Computed properties of TaRu2Al (P4/mmm)

The starting structure is that of TaRu (Pm-3m), with half of the Ta replaced by Al in one ordered arrangement.

Method
Structure relaxed by PBE in the program VASP. Relaxed separately: the machine-learned potential PET-MAD-S 1.6.

Computing times, on virtual CPUs of a shared server
Method | k-points | One run
PBE (VASP) | 12×12×6 | not given
r2SCAN (GPAW) | 12×12×6 | 3.7 min on 4 CPUs
PET-MAD-S 1.6 | n/a | under 1 s on 1 CPU
One run is the wall time to compute the 4-atom cell from scratch, at fixed geometry with those k-points, plus any analysis of its bands, orbitals and charges, which differs between methods.

The density of states is a broadened average over interpolated bands, and can be 20% or more from the value at the Fermi level itself. The Fermi velocity is from interpolated bands, which at times puts it 10 to 20% too low.

Structure
The crystal is tetragonal (P4/mmm). Its primitive cell in extended XYZ format, in Å:
4
Lattice="3.1171 0 0 0 3.1171 0 0 0 6.0943" pbc="T T T"
Al 1.559 1.559 0
Ru 0 0 4.601
Ru 0 0 1.494
Ta 1.559 1.559 3.047

Properties
Property | PBE | PET-MAD-S 1.6
Formation energy (eV/atom) | −0.660 | −0.736
Volume per atom (Å³) | 14.80 | 14.64
Bulk modulus (GPa) | 230 | 204
Density of states at E_F (states/eV per atom) | 0.24 | n/a
Shear modulus (GPa) | 120 | 120
Debye temperature from elasticity (K) | 437 | 434
Highest phonon at Γ (cm⁻¹) | 352 | 353
Mean Fermi velocity (10⁵ m/s) | 4.5 | n/a

It has no band gap in PBE, and the states at the Fermi level are mainly Ru d and Ta d.

Experiment
A sample of this composition has been made, with a cell that fits Fm-3m (Tseng et al., 2017).

Stability
At 0 K, PBE finds no imaginary vibration at the zone centre.